Relaxed structures from a DFT study of B on N's site in Si2ON2 (Cmc21)

They can include metastable forms and reference structures, such as a clean host or a free molecule. Learned potentials proposed many of the starting structures, and made any amorphous part.

A periodic cell (BN31O16Si32, charge +2), relaxed in r2SCAN:
80
Lattice="8.8846 -5.5009 0 -8.8846 -5.5009 0 0 -5.5009 -9.712" pbc="T T T"
Si -2.843 -7.526 -9.71
Si -7.467 -10.338 -9.628
O -0.123 -15.428 -9.472
O -4.441 -12.507 -9.477
O 0.02 -9.825 -9.479
O 4.387 -12.939 -9.378
N 1.737 -6.418 -9.073
N -2.581 -14.442 -8.969
N -1.878 -11.723 -8.955
N 6.768 -11.693 -8.952
N 2.004 -11.618 -8.952
N 2.604 -8.965 -8.979
N -2.438 -8.983 -8.922
N -6.863 -9.425 -8.206
Si 1.338 -6.574 -7.399
Si -1.49 -11.871 -7.284
Si 1.634 -11.74 -7.251
Si 2.912 -9.055 -7.283
Si 6.028 -9.083 -7.282
Si -1.702 -6.386 -7.296
Si -2.774 -9.129 -7.249
O 0.102 -12.205 -7.066
Si -5.772 -8.797 -7.106
O -0.193 -6.98 -7.131
B -7.214 -10.169 -7.012
O -4.369 -9.508 -7.017
O 4.46 -9.384 -6.959
N 6.956 -10.352 -6.562
N 2.481 -7.541 -6.56
N -2.415 -13.1 -6.527
N 2.729 -12.819 -6.458
N -1.857 -10.359 -6.514
N 1.908 -10.226 -6.517
N -2.633 -7.588 -6.509
Si 2.894 -7.375 -4.892
Si 6.057 -7.444 -4.864
Si -1.532 -4.68 -4.895
Si 1.642 -4.531 -4.938
Si -1.557 -10.196 -4.827
Si 1.556 -10.083 -4.83
Si -2.844 -7.421 -4.816
O 0.051 -4.262 -4.774
Si -5.925 -7.258 -4.736
O 4.475 -7.108 -4.674
O -0.008 -9.811 -4.549
O -4.367 -7.003 -4.418
N 2.009 -6.06 -4.195
N -1.915 -11.713 -4.089
N -2.512 -8.956 -4.108
N 6.422 -8.961 -4.109
N -6.338 -8.831 -4.126
N 2.466 -8.841 -4.067
N -1.842 -6.197 -4.13
N 1.975 -11.563 -4.036
Si 1.563 -6.252 -2.54
Si 2.907 -3.537 -2.454
Si -2.867 -9.087 -2.436
Si 2.89 -9.058 -2.408
Si -7.303 -6.27 -2.372
Si -1.55 -6.347 -2.442
Si 7.316 -6.345 -2.414
Si -2.85 -3.615 -2.446
O -4.437 -9.416 -2.171
O 4.452 -9.404 -2.194
O 0.039 -6.649 -2.228
O 0.015 -12.112 -2.137
N -2 -10.353 -1.679
N -2.476 -7.581 -1.679
N 6.385 -7.605 -1.665
N -6.346 -7.544 -1.711
N 2.553 -7.47 -1.744
N -1.927 -4.845 -1.672
N 1.988 -4.805 -1.683
N 1.971 -10.254 -1.55
Si 3.011 -6.948 -0.248
Si -2.872 -7.411 -0.005
Si -1.543 -4.715 -0.002
Si 7.184 -4.702 -0.009
Si 1.574 -4.593 -0.021
Si 2.906 -1.947 -0.04

A periodic cell (BN31O16Si32, charge +4), relaxed in HSE06:
80
Lattice="8.8846 -5.5009 0 -8.8846 -5.5009 0 0 -5.5009 -9.712" pbc="T T T"
Si 2.829 -12.783 -9.596
Si -7.34 -10.013 -9.627
O -0.005 -15.711 -9.369
O -4.318 -12.775 -9.394
O 4.403 -12.677 -9.395
O -0.149 -9.826 -9.436
N -2.35 -14.502 -8.988
N 6.844 -11.774 -8.979
N -1.929 -11.747 -8.975
N -2.61 -9.026 -8.969
N 2.178 -8.604 -8.764
N 2.152 -14.168 -8.744
N -6.623 -11.5 -8.733
N 2.216 -11.246 -8.731
Si 2.989 -9.828 -7.689
Si 1.429 -7.268 -7.725
B -5.806 -11.319 -7.372
Si 6.109 -9.191 -7.353
Si -1.605 -11.938 -7.311
O 4.496 -9.6 -7.348
Si -2.579 -9.119 -7.315
O -0.079 -7.098 -7.319
Si -1.63 -6.438 -7.346
O -0.006 -12.189 -7.103
Si 1.515 -11.749 -7.119
O -5.173 -10.142 -7.108
Si -6.461 -9.004 -7.015
N 6.375 -7.684 -6.561
N 2.635 -6.919 -6.558
N -1.885 -4.938 -6.566
N -1.992 -10.437 -6.512
N 1.908 -10.199 -6.453
N -2.567 -7.655 -6.526
N 2.574 -12.896 -6.427
Si 6.029 -7.493 -4.872
Si -1.571 -4.728 -4.874
Si 1.551 -4.4 -4.871
Si -1.586 -10.244 -4.815
Si 1.564 -9.967 -4.775
Si -2.862 -7.475 -4.815
Si 2.902 -7.155 -4.815
O -0.039 -9.795 -4.661
Si -5.965 -7.211 -4.735
O -0.039 -4.255 -4.666
O 4.493 -7.034 -4.636
O -4.381 -7.005 -4.544
N -1.87 -11.787 -4.126
N -2.569 -9.021 -4.117
N 6.31 -9.028 -4.148
N 2.382 -8.642 -4.069
N -1.846 -6.266 -4.147
N 2.031 -5.894 -4.064
N 2.03 -11.437 -4.006
N -6.446 -8.691 -4.014
Si -1.555 -6.36 -2.463
Si -2.945 -3.621 -2.475
Si -2.877 -9.141 -2.432
Si 2.806 -8.874 -2.384
Si 7.338 -6.409 -2.441
Si -7.312 -6.154 -2.366
Si 1.58 -6.133 -2.407
Si 2.881 -3.423 -2.388
O 4.353 -9.285 -2.2
O 0.029 -6.487 -2.16
O 0.043 -12.125 -2.147
O -4.466 -9.333 -2.119
N -1.965 -10.403 -1.7
N -2.41 -7.644 -1.705
N 6.399 -7.647 -1.687
N -2.079 -4.895 -1.703
N 1.92 -10.143 -1.57
N -6.337 -7.389 -1.611
N 2.449 -7.375 -1.556
N 1.909 -4.615 -1.599
Si -1.697 -4.757 -0.061
Si -2.735 -7.532 -0.043
Si -5.843 -7.263 -0.031
Si 7.309 -4.81 -0.042
Si 1.392 -4.458 -0.02
Si -2.939 -1.988 -0.046

A periodic cell (BN31O16Si32, charge +3, net moment 1 μB), relaxed in HSE06:
80
Lattice="8.8846 -5.5009 0 -8.8846 -5.5009 0 0 -5.5009 -9.712" pbc="T T T"
Si -7.341 -10.055 -9.709
Si 1.396 -9.966 -9.666
Si 2.946 -12.79 -9.645
O -0.012 -15.336 -9.426
O -4.384 -12.717 -9.412
O 4.497 -12.516 -9.424
O -0.145 -9.858 -9.403
N -2.468 -14.501 -9.015
N -1.986 -11.727 -8.992
N 6.984 -11.739 -9.021
N -6.918 -11.601 -9.032
N -2.604 -8.971 -8.976
N 2.419 -14.27 -8.907
N 2.237 -11.309 -8.729
N 2.197 -8.621 -8.702
Si 1.45 -7.146 -7.798
Si 2.981 -9.884 -7.667
Si 6.084 -9.183 -7.358
Si -1.581 -6.449 -7.359
Si -1.648 -11.89 -7.327
O 4.47 -9.609 -7.263
Si -2.881 -9.124 -7.289
Si -5.989 -9.017 -7.287
O -0.043 -7.07 -7.286
O -0.051 -12.235 -7.179
Si 1.481 -11.859 -7.149
O -4.467 -9.42 -6.988
N -1.975 -10.388 -6.558
N 6.347 -7.667 -6.58
N -1.87 -4.92 -6.592
N 1.911 -10.332 -6.452
N -2.523 -7.619 -6.547
N 2.442 -13.089 -6.448
N 2.421 -6.718 -6.414
B 2.374 -5.328 -6.445
Si -1.601 -10.223 -4.88
Si -2.852 -7.455 -4.867
Si 6.013 -7.479 -4.896
Si -1.56 -4.723 -4.905
Si 1.547 -10.081 -4.79
Si -5.983 -7.333 -4.786
O 0.026 -4.304 -4.768
Si 2.843 -7.239 -4.746
O 4.441 -7.099 -4.666
O -0.037 -9.844 -4.644
O -4.409 -7.042 -4.623
Si 1.591 -4.58 -4.647
N 6.365 -9.001 -4.157
N -1.917 -11.754 -4.148
N 1.992 -11.575 -4.055
N -2.551 -8.99 -4.137
N 2.391 -8.759 -4.093
N -1.856 -6.238 -4.135
N -6.384 -8.819 -4.004
N 2.005 -6.033 -3.873
Si -2.854 -9.133 -2.456
Si 7.341 -6.381 -2.471
Si -2.911 -3.597 -2.48
Si 2.821 -8.955 -2.409
Si -1.585 -6.343 -2.439
Si -7.308 -6.246 -2.401
Si 2.929 -3.51 -2.36
Si 1.548 -6.217 -2.258
O 0.036 -12.181 -2.181
O 4.382 -9.31 -2.238
O -4.427 -9.438 -2.114
O -0.012 -6.542 -2.058
N -1.906 -10.366 -1.726
N 1.913 -10.211 -1.661
N -2.483 -7.616 -1.717
N 6.399 -7.61 -1.714
N -6.306 -7.475 -1.672
N -2.041 -4.854 -1.697
N 2.481 -7.457 -1.555
N 1.919 -4.664 -1.536
Si -5.909 -7.252 -0.067
Si 7.337 -4.729 -0.058
Si -2.815 -7.502 -0.047
Si -1.717 -4.715 -0.029
Si -2.85 -1.952 -0.049

A periodic cell (BN31O16Si32, charge +2), relaxed in HSE06:
80
Lattice="8.8846 -5.5009 0 -8.8846 -5.5009 0 0 -5.5009 -9.712" pbc="T T T"
Si 2.958 -12.798 -9.655
Si 1.406 -9.97 -9.654
O 0.009 -15.333 -9.446
O -4.388 -12.747 -9.411
O 4.508 -12.491 -9.449
O -0.139 -9.872 -9.399
N -6.917 -11.618 -9.076
N -2.44 -14.492 -9.004
N 2.451 -14.278 -8.953
N -2.005 -11.715 -8.987
N 6.989 -11.723 -9.013
N -2.588 -8.952 -8.976
N 2.246 -11.32 -8.731
N 2.208 -8.628 -8.701
Si 1.494 -7.093 -7.774
Si 2.99 -9.889 -7.673
Si -1.553 -6.436 -7.35
Si -1.652 -11.88 -7.323
O 4.488 -9.627 -7.275
Si 6.1 -9.184 -7.348
Si -6.026 -9.11 -7.322
Si -2.888 -9.104 -7.288
O -0.023 -7.055 -7.311
O -0.054 -12.215 -7.194
Si 1.494 -11.883 -7.152
O -4.457 -9.366 -7.008
N -1.981 -10.378 -6.558
N 6.343 -7.661 -6.575
N -1.84 -4.907 -6.572
N 2.427 -13.127 -6.474
N 1.925 -10.348 -6.459
N -2.491 -7.608 -6.541
N 2.423 -6.682 -6.41
B 2.266 -5.236 -6.387
Si -1.599 -10.22 -4.883
Si -2.86 -7.453 -4.87
Si 5.986 -7.471 -4.893
Si -1.553 -4.712 -4.871
Si 1.562 -10.095 -4.799
Si -6.002 -7.383 -4.814
Si 2.81 -7.216 -4.766
O -0.03 -9.862 -4.654
O -4.423 -7.067 -4.652
O 4.422 -7.097 -4.659
Si 1.588 -4.619 -4.671
O -0.004 -4.301 -4.614
N 6.335 -8.995 -4.155
N -1.928 -11.749 -4.148
N 1.999 -11.595 -4.073
N -2.542 -8.985 -4.132
N 2.395 -8.766 -4.109
N -1.886 -6.235 -4.118
N -6.399 -8.835 -3.99
N 1.986 -6.055 -3.834
Si -2.859 -9.132 -2.454
Si 7.348 -6.375 -2.475
Si -2.919 -3.587 -2.477
Si 2.814 -8.946 -2.425
Si -7.292 -6.259 -2.418
Si -1.594 -6.338 -2.429
Si 2.919 -3.523 -2.369
O 0.043 -12.178 -2.196
O 4.377 -9.294 -2.228
Si 1.536 -6.221 -2.243
O -4.428 -9.448 -2.115
O -0.028 -6.544 -2.024
N -1.902 -10.361 -1.724
N 1.916 -10.218 -1.69
N -2.49 -7.617 -1.71
N 6.411 -7.603 -1.713
N -6.294 -7.485 -1.681
N -2.052 -4.847 -1.691
N 2.474 -7.462 -1.556
N 1.918 -4.67 -1.522
Si -5.915 -7.278 -0.072
Si 7.356 -4.721 -0.056
Si -2.817 -7.502 -0.04
Si -1.715 -4.705 -0.024
Si -7.316 -4.561 -0.018
Si -2.839 -1.936 -0.048

A periodic cell (BN31O16Si32, charge +1, net moment 1 μB), relaxed in HSE06:
80
Lattice="8.8846 -5.5009 0 -8.8846 -5.5009 0 0 -5.5009 -9.712" pbc="T T T"
Si -2.847 -12.901 -9.709
Si -7.323 -10.168 -9.705
Si 7.303 -10.168 -9.707
O -4.42 -12.566 -9.452
O 4.421 -12.595 -9.479
O 0.001 -9.799 -9.487
O -0.003 -15.387 -9.397
N -2.481 -14.411 -8.957
N 2.491 -14.389 -9.004
N -6.974 -11.721 -8.978
N -1.917 -11.663 -8.958
N 1.933 -11.65 -8.972
N 6.863 -11.658 -8.966
N -2.498 -8.914 -8.957
N 2.521 -8.921 -8.96
Si -5.916 -8.929 -7.361
Si 1.38 -6.593 -7.369
Si -1.549 -11.822 -7.284
Si 1.577 -11.786 -7.296
Si -2.854 -9.091 -7.286
Si 2.909 -9.1 -7.29
Si 6.045 -9.07 -7.289
Si -1.678 -6.367 -7.306
O -0.161 -6.948 -7.165
O -4.429 -9.456 -7.058
O 0.022 -12.157 -7.032
O 4.474 -9.405 -7.031
B -7.02 -10.353 -6.658
N -2.472 -13.069 -6.531
N 2.573 -12.979 -6.547
N -1.925 -10.315 -6.526
N 1.939 -10.291 -6.532
N 6.977 -10.333 -6.543
N -2.614 -7.565 -6.521
N 2.474 -7.596 -6.529
Si 1.561 -10.16 -4.856
Si 2.859 -7.427 -4.854
Si 6.005 -7.411 -4.866
Si -1.624 -4.673 -4.854
Si -1.572 -10.172 -4.849
Si -6.013 -7.385 -4.848
Si -2.897 -7.43 -4.835
O 4.426 -7.073 -4.662
Si 1.51 -4.648 -4.682
O -0.004 -9.838 -4.606
O -0.05 -4.294 -4.582
O -4.455 -7.096 -4.536
N -1.951 -11.683 -4.099
N 1.929 -11.669 -4.098
N -6.392 -8.902 -4.081
N -2.501 -8.934 -4.097
N 2.49 -8.925 -4.098
N 6.336 -8.933 -4.112
N -1.952 -6.184 -4.107
N 1.941 -6.18 -4.082
Si -2.852 -9.078 -2.421
Si 2.857 -9.08 -2.426
Si -7.322 -6.323 -2.423
Si -1.586 -6.318 -2.428
Si 1.558 -6.324 -2.406
Si 7.314 -6.33 -2.428
Si -2.893 -3.575 -2.429
Si 2.902 -3.567 -2.409
O -0.001 -12.173 -2.179
O -4.424 -9.41 -2.17
O 4.423 -9.399 -2.169
O -0.011 -6.628 -2.183
N -1.916 -10.313 -1.671
N 1.923 -10.313 -1.663
N -6.364 -7.555 -1.676
N -2.494 -7.565 -1.67
N 2.488 -7.56 -1.692
N 6.372 -7.565 -1.685
N -1.958 -4.81 -1.677
N 1.947 -4.803 -1.682
Si 2.855 -7.374 -0.038
Si -1.569 -4.649 -0.008
Si 1.565 -4.639 -0.011
Si -2.895 -1.918 -0.02
Si 2.917 -1.922 -0.014

A periodic cell (BN31O16Si32), relaxed in HSE06:
80
Lattice="8.8846 -5.5009 0 -8.8846 -5.5009 0 0 -5.5009 -9.712" pbc="T T T"
Si -2.855 -12.914 -9.7
Si 7.323 -10.17 -9.705
O -4.427 -12.593 -9.457
O 4.432 -12.576 -9.494
O 0 -9.823 -9.485
O 0.013 -15.368 -9.422
N -6.99 -11.744 -9.054
N 2.52 -14.407 -9.029
N -1.933 -11.667 -8.951
N 1.938 -11.665 -8.975
N 6.881 -11.655 -8.956
N -2.496 -8.913 -8.953
N 2.529 -8.933 -8.969
N -2.466 -14.418 -8.946
Si -5.963 -8.991 -7.363
Si 1.43 -6.488 -7.406
Si -1.553 -11.825 -7.28
Si 1.59 -11.792 -7.298
Si -2.868 -9.086 -7.283
Si 2.907 -9.073 -7.294
Si 6.055 -9.082 -7.277
Si -1.629 -6.371 -7.295
O -0.114 -6.938 -7.193
O -4.435 -9.444 -7.058
O 0.023 -12.142 -7.038
O 4.478 -9.402 -7.034
N 2.568 -12.993 -6.56
B -7.105 -10.306 -6.573
N 2.491 -7.561 -6.553
N -2.467 -13.074 -6.52
N -1.939 -10.319 -6.523
N 1.945 -10.285 -6.543
N 7.007 -10.33 -6.52
N -2.582 -7.566 -6.517
Si 1.57 -10.158 -4.869
Si -6.02 -7.412 -4.861
Si 2.836 -7.394 -4.868
Si 5.986 -7.412 -4.86
Si -1.573 -10.176 -4.849
Si -2.897 -7.434 -4.836
Si -1.618 -4.672 -4.816
O 4.415 -7.055 -4.662
Si 1.469 -4.629 -4.71
O -0.003 -9.851 -4.616
O -4.456 -7.112 -4.554
O -0.093 -4.297 -4.396
N -1.956 -11.685 -4.096
N 1.94 -11.667 -4.118
N -6.404 -8.9 -4.066
N -2.495 -8.937 -4.091
N 2.487 -8.912 -4.115
N 6.3 -8.936 -4.109
N -1.969 -6.192 -4.089
N 1.926 -6.171 -4.07
Si -2.855 -9.086 -2.416
Si 2.846 -9.064 -2.44
Si -7.307 -6.33 -2.441
Si -1.586 -6.323 -2.416
Si 1.559 -6.313 -2.411
Si 7.323 -6.337 -2.428
Si -2.904 -3.574 -2.424
Si 2.897 -3.568 -2.421
O 0.009 -12.179 -2.201
O -4.424 -9.424 -2.173
O 4.413 -9.386 -2.165
O -0.013 -6.624 -2.159
N -1.914 -10.321 -1.669
N 1.92 -10.309 -1.698
N -6.341 -7.554 -1.699
N -2.49 -7.576 -1.66
N 2.488 -7.551 -1.695
N 6.386 -7.57 -1.676
N -1.978 -4.816 -1.667
N 1.949 -4.801 -1.673
Si 2.865 -7.393 -0.04
Si -7.302 -4.683 -0.016
Si -1.573 -4.654 -0.002
Si 1.572 -4.651 -0.006
Si -2.885 -1.91 -0.009
Si 2.896 -1.929 -0.032

A periodic cell (BN31O16Si32, charge -1, net moment 1 μB), relaxed in HSE06:
80
Lattice="8.8846 -5.5009 0 -8.8846 -5.5009 0 0 -5.5009 -9.712" pbc="T T T"
Si -2.848 -12.933 -9.695
Si -7.279 -10.177 -9.702
Si -1.573 -10.166 -9.708
Si 7.337 -10.177 -9.709
O 0.021 -15.345 -9.501
O -4.42 -12.614 -9.463
O 4.458 -12.548 -9.518
O 0.002 -9.841 -9.483
N 2.566 -14.406 -9.038
N -6.976 -11.741 -9.041
N 1.954 -11.669 -8.971
N -2.495 -8.92 -8.951
N 2.532 -8.94 -8.968
N -2.456 -14.435 -8.937
N -1.93 -11.68 -8.946
N 6.918 -11.666 -8.949
Si 1.452 -6.412 -7.358
Si -1.542 -11.834 -7.275
Si 1.615 -11.8 -7.29
Si -2.89 -9.09 -7.279
Si 2.909 -9.066 -7.289
Si 6.07 -9.107 -7.264
Si -6.027 -9.045 -7.326
Si -1.574 -6.393 -7.284
O -0.082 -7.004 -7.199
O -4.448 -9.428 -7.063
O 0.036 -12.127 -7.039
O 4.487 -9.412 -7.039
N 2.612 -12.975 -6.565
B -7.285 -10.215 -6.624
N 2.502 -7.568 -6.558
N -2.451 -13.091 -6.518
N -1.948 -10.329 -6.525
N 1.953 -10.285 -6.541
N -2.568 -7.572 -6.516
N -1.868 -4.854 -6.501
Si -1.567 -10.184 -4.855
Si 1.586 -10.15 -4.868
Si -6.023 -7.423 -4.867
Si 2.838 -7.37 -4.884
Si 5.993 -7.425 -4.86
Si -2.899 -7.446 -4.839
Si -1.588 -4.688 -4.798
Si 1.453 -4.627 -4.788
O 4.427 -7.064 -4.658
O 0.003 -9.855 -4.625
O -4.455 -7.133 -4.54
O -0.095 -4.349 -4.274
N -1.944 -11.697 -4.101
N 1.957 -11.658 -4.115
N -2.49 -8.95 -4.091
N -6.432 -8.895 -4.07
N 2.493 -8.896 -4.116
N 6.311 -8.948 -4.11
N -1.979 -6.209 -4.083
N 1.936 -6.158 -4.072
Si -2.864 -9.096 -2.419
Si 2.851 -9.054 -2.44
Si -7.287 -6.314 -2.438
Si -1.58 -6.336 -2.417
Si 1.565 -6.307 -2.423
Si 7.333 -6.341 -2.432
Si -2.89 -3.581 -2.425
Si 2.878 -3.563 -2.436
O 0.022 -12.152 -2.203
O -4.436 -9.417 -2.19
O 4.423 -9.37 -2.172
O -0.008 -6.636 -2.159
N -1.94 -10.339 -1.668
N 1.946 -10.305 -1.685
N -6.345 -7.553 -1.692
N -2.48 -7.593 -1.655
N 6.418 -7.585 -1.673
N 2.497 -7.543 -1.695
N -1.983 -4.833 -1.659
N 1.948 -4.799 -1.671
Si 2.887 -7.396 -0.036
Si 1.581 -4.66 -0.004
Si -2.863 -1.911 -0.006
Si 2.891 -1.929 -0.022

A periodic cell (BN31O16Si32, charge -2), relaxed in HSE06:
80
Lattice="8.8846 -5.5009 0 -8.8846 -5.5009 0 0 -5.5009 -9.712" pbc="T T T"
Si -2.85 -12.946 -9.69
Si -7.271 -10.164 -9.663
Si -1.573 -10.174 -9.7
Si -2.839 -7.407 -9.71
O 0.023 -15.302 -9.607
O -4.422 -12.631 -9.47
O 4.485 -12.518 -9.531
O 0.005 -9.863 -9.481
N 2.627 -14.415 -9.047
N -6.975 -11.74 -9.031
N 1.969 -11.678 -8.967
N 2.532 -8.948 -8.967
N -2.452 -14.446 -8.93
N -1.936 -11.689 -8.941
N 6.961 -11.67 -8.943
N -2.488 -8.922 -8.947
Si -1.537 -11.839 -7.27
Si 1.632 -11.815 -7.283
Si -6.082 -9.094 -7.295
Si -2.905 -9.088 -7.274
Si 2.903 -9.058 -7.284
Si 6.076 -9.125 -7.254
Si -1.525 -6.4 -7.27
Si 1.467 -6.338 -7.319
O -0.052 -7.048 -7.171
O -4.454 -9.415 -7.058
O 0.043 -12.108 -7.042
O 4.486 -9.41 -7.046
B -7.439 -10.137 -6.685
N 2.643 -12.967 -6.563
N 2.511 -7.568 -6.557
N -2.442 -13.101 -6.515
N -1.953 -10.333 -6.525
N 1.959 -10.289 -6.54
N -2.554 -7.573 -6.516
N -1.889 -4.876 -6.481
Si -1.565 -10.186 -4.859
Si 1.595 -10.148 -4.868
Si -6.021 -7.428 -4.87
Si 2.842 -7.36 -4.891
Si 6.003 -7.435 -4.858
Si 1.443 -4.628 -4.873
Si -2.897 -7.447 -4.843
Si -1.559 -4.697 -4.788
O 0.007 -9.863 -4.625
O 4.44 -7.077 -4.648
O -4.45 -7.141 -4.527
O -0.086 -4.393 -4.206
N -1.94 -11.699 -4.101
N 1.97 -11.651 -4.108
N -2.485 -8.953 -4.09
N 6.331 -8.952 -4.104
N -6.45 -8.895 -4.084
N 2.495 -8.892 -4.11
N -1.98 -6.217 -4.074
N 1.939 -6.154 -4.082
Si 2.855 -3.563 -2.455
Si -2.877 -9.1 -2.422
Si 2.857 -9.05 -2.432
Si -7.273 -6.301 -2.429
Si -1.571 -6.344 -2.413
Si 1.571 -6.303 -2.439
Si 7.335 -6.339 -2.432
Si -2.876 -3.585 -2.422
O 0.027 -12.126 -2.207
O -4.451 -9.406 -2.205
O 4.436 -9.359 -2.18
O -0.001 -6.647 -2.15
N -1.973 -10.351 -1.665
N 1.974 -10.306 -1.668
N -6.356 -7.559 -1.688
N -2.476 -7.603 -1.651
N 6.443 -7.594 -1.666
N 2.51 -7.533 -1.694
N 1.948 -4.801 -1.669
N -1.984 -4.844 -1.65
Si 2.913 -7.404 -0.031
Si 1.589 -4.673 -0.001
Si 7.35 -4.675 -0.002
Si 2.877 -1.93 -0.014

A periodic cell (BN31O16Si32, charge +4), relaxed in DD-RSH-CAM:
80
Lattice="8.8846 -5.5009 0 -8.8846 -5.5009 0 0 -5.5009 -9.712" pbc="T T T"
Si 2.835 -12.808 -9.595
Si -7.348 -10.027 -9.633
O -0.125 -9.898 -9.463
O -0.01 -15.723 -9.414
O -4.331 -12.813 -9.429
O 4.405 -12.743 -9.422
N -2.332 -14.478 -8.975
N -1.969 -11.725 -8.96
N 6.814 -11.74 -8.964
N -2.534 -8.993 -8.952
N 2.17 -8.623 -8.755
N 2.141 -14.185 -8.743
N -6.637 -11.525 -8.743
N 2.243 -11.26 -8.721
Si 3.001 -9.83 -7.683
Si 1.417 -7.274 -7.737
B -5.845 -11.333 -7.371
O 4.5 -9.566 -7.368
O -0.085 -7.065 -7.364
Si -1.603 -11.921 -7.309
Si 6.107 -9.17 -7.35
Si -2.49 -9.086 -7.308
Si -1.623 -6.406 -7.344
O -0.005 -12.138 -7.139
Si 1.518 -11.75 -7.123
O -5.242 -10.157 -7.106
Si -6.492 -9.018 -7.013
N 6.393 -7.671 -6.551
N 2.596 -6.934 -6.557
N -1.899 -4.92 -6.555
N -1.976 -10.422 -6.502
N -2.513 -7.639 -6.511
N 2.531 -12.92 -6.421
N 1.945 -10.22 -6.442
Si 6.022 -7.482 -4.87
Si -1.582 -4.719 -4.864
Si 1.535 -4.42 -4.853
Si -1.57 -10.242 -4.807
Si 1.581 -9.995 -4.769
Si -2.858 -7.473 -4.811
Si 2.892 -7.166 -4.817
O -0.017 -9.858 -4.674
Si -5.978 -7.245 -4.738
O 4.478 -7.076 -4.674
O -0.047 -4.312 -4.652
O -4.394 -7.086 -4.59
N -1.908 -11.764 -4.11
N -2.514 -8.998 -4.104
N 6.335 -9 -4.132
N 2.372 -8.653 -4.068
N -1.9 -6.237 -4.126
N 2.039 -5.907 -4.051
N 2.059 -11.455 -3.997
N -6.474 -8.707 -4
Si -1.565 -6.337 -2.454
Si -2.937 -3.593 -2.466
Si -2.869 -9.113 -2.43
Si 2.812 -8.879 -2.388
Si 7.332 -6.381 -2.433
Si -7.307 -6.158 -2.366
Si 1.576 -6.142 -2.4
Si 2.88 -3.426 -2.386
O 0.037 -12.058 -2.182
O -4.459 -9.271 -2.161
O 4.363 -9.228 -2.222
O 0.019 -6.439 -2.191
N -1.991 -10.387 -1.688
N -2.395 -7.629 -1.688
N 6.422 -7.631 -1.671
N -2.092 -4.876 -1.69
N 1.959 -10.161 -1.562
N -6.375 -7.411 -1.595
N 1.947 -4.638 -1.585
N 2.42 -7.398 -1.546
Si -1.682 -4.754 -0.058
Si -2.745 -7.52 -0.034
Si -5.854 -7.284 -0.029
Si 7.303 -4.791 -0.039
Si 1.412 -4.489 -0.015
Si -2.925 -1.976 -0.037

A periodic cell (BN31O16Si32, charge +3, net moment 1 μB), relaxed in DD-RSH-CAM:
80
Lattice="8.8846 -5.5009 0 -8.8846 -5.5009 0 0 -5.5009 -9.712" pbc="T T T"
Si -7.33 -10.073 -9.705
Si 1.407 -9.983 -9.663
Si 2.936 -12.811 -9.647
O -0.002 -15.413 -9.468
O -4.389 -12.79 -9.463
O 4.484 -12.591 -9.459
O -0.129 -9.926 -9.444
N -2.417 -14.481 -8.998
N -2.025 -11.71 -8.974
N 6.928 -11.716 -9.001
N -6.884 -11.61 -9.025
N -2.547 -8.952 -8.959
N 2.397 -14.273 -8.891
N 2.258 -11.31 -8.72
N 2.184 -8.634 -8.692
Si 1.448 -7.138 -7.803
Si 2.995 -9.883 -7.665
Si 6.088 -9.171 -7.358
Si -1.585 -6.435 -7.355
Si -1.649 -11.877 -7.32
O 4.477 -9.581 -7.312
Si -2.869 -9.107 -7.285
Si -5.984 -9.009 -7.282
O -0.043 -7.016 -7.345
O -0.048 -12.158 -7.198
Si 1.486 -11.848 -7.148
O -4.456 -9.348 -7.032
N 6.374 -7.666 -6.565
N -1.896 -4.916 -6.579
N -2.004 -10.388 -6.544
N -2.484 -7.621 -6.532
N 2.412 -13.097 -6.442
N 1.956 -10.348 -6.436
N 2.39 -6.718 -6.399
B 2.365 -5.335 -6.435
Si -1.6 -10.228 -4.878
Si -2.851 -7.462 -4.865
Si 6.007 -7.48 -4.891
Si -1.571 -4.727 -4.897
Si 1.557 -10.095 -4.786
Si -5.994 -7.355 -4.785
O 0.023 -4.383 -4.766
O -0.026 -9.918 -4.68
Si 2.838 -7.25 -4.745
O 4.426 -7.16 -4.707
O -4.421 -7.126 -4.655
Si 1.577 -4.595 -4.618
N -1.962 -11.738 -4.13
N -2.503 -8.976 -4.122
N 6.394 -8.986 -4.14
N 2.358 -8.755 -4.078
N -1.911 -6.222 -4.116
N 2.027 -11.574 -4.047
N -6.43 -8.819 -3.985
N 2.045 -6.031 -3.854
Si -2.846 -9.112 -2.452
Si 7.331 -6.362 -2.464
Si -2.907 -3.579 -2.472
Si 2.82 -8.953 -2.404
Si -1.595 -6.326 -2.434
Si -7.304 -6.24 -2.405
Si 2.921 -3.499 -2.355
O 4.385 -9.236 -2.27
Si 1.55 -6.213 -2.255
O 0.031 -12.106 -2.22
O -4.425 -9.363 -2.159
O -0.015 -6.471 -2.109
N -1.946 -10.365 -1.71
N -2.444 -7.616 -1.697
N 6.431 -7.61 -1.698
N -6.35 -7.486 -1.653
N -2.077 -4.854 -1.682
N 1.956 -10.226 -1.646
N 2.438 -7.469 -1.542
N 1.956 -4.678 -1.52
Si -5.911 -7.273 -0.064
Si 7.332 -4.732 -0.053
Si -2.807 -7.502 -0.038
Si -1.712 -4.715 -0.024
Si -2.847 -1.953 -0.044
